Relaxed structures: BiSI

A uniaxial stress strained BiSI along [010]. Positive strain is tensile. The atoms and the rest of the lattice relaxed, so that the only stress is the imposed one.

BiSI (Pnma), -1.5% uniaxial strain along [010], relaxed in PBE+D3(BJ):
{"group": "Pnma", "cell": {"a": 8.478, "b": 4.096, "c": 10.286}, "sites": [["Bi", "4c", 0.1369, 0.75, 0.123], ["I", "4c", 0.0104, 0.75, 0.6682], ["S", "4c", 0.1613, 0.25, 0.9473]]}

BiSI (Pnma), +1.5% uniaxial strain along [010], relaxed in PBE+D3(BJ):
{"group": "Pnma", "cell": {"a": 8.437, "b": 4.22, "c": 10.083}, "sites": [["Bi", "4c", 0.1391, 0.75, 0.1223], ["I", "4c", 0.004, 0.75, 0.6683], ["S", "4c", 0.16, 0.25, 0.9471]]}

BiSI (Pnma), +3% uniaxial strain along [010], relaxed in PBE+D3(BJ):
{"group": "Pnma", "cell": {"a": 8.415, "b": 4.283, "c": 9.972}, "sites": [["Bi", "4c", 0.1408, 0.75, 0.1216], ["I", "4c", 0.0003, 0.75, 0.6682], ["S", "4c", 0.1592, 0.25, 0.9466]]}

BiSI (Pnma), +3% uniaxial strain along [010], relaxed in r2SCAN+D4:
{"group": "Pnma", "cell": {"a": 8.619, "b": 4.305, "c": 10.255}, "sites": [["Bi", "4c", 0.1274, 0.75, 0.123], ["I", "4c", 0.0043, 0.75, 0.6726], ["S", "4c", 0.1576, 0.25, 0.9543]]}

BiSI (Pnma), +3% uniaxial strain along [010], other dimensions held, relaxed in PBE+D3(BJ):
{"group": "Pnma", "cell": {"a": 8.457, "b": 4.283, "c": 10.188}, "sites": [["Bi", "4c", 0.1355, 0.75, 0.122], ["I", "4c", 0.0041, 0.75, 0.671], ["S", "4c", 0.1606, 0.25, 0.9505]]}
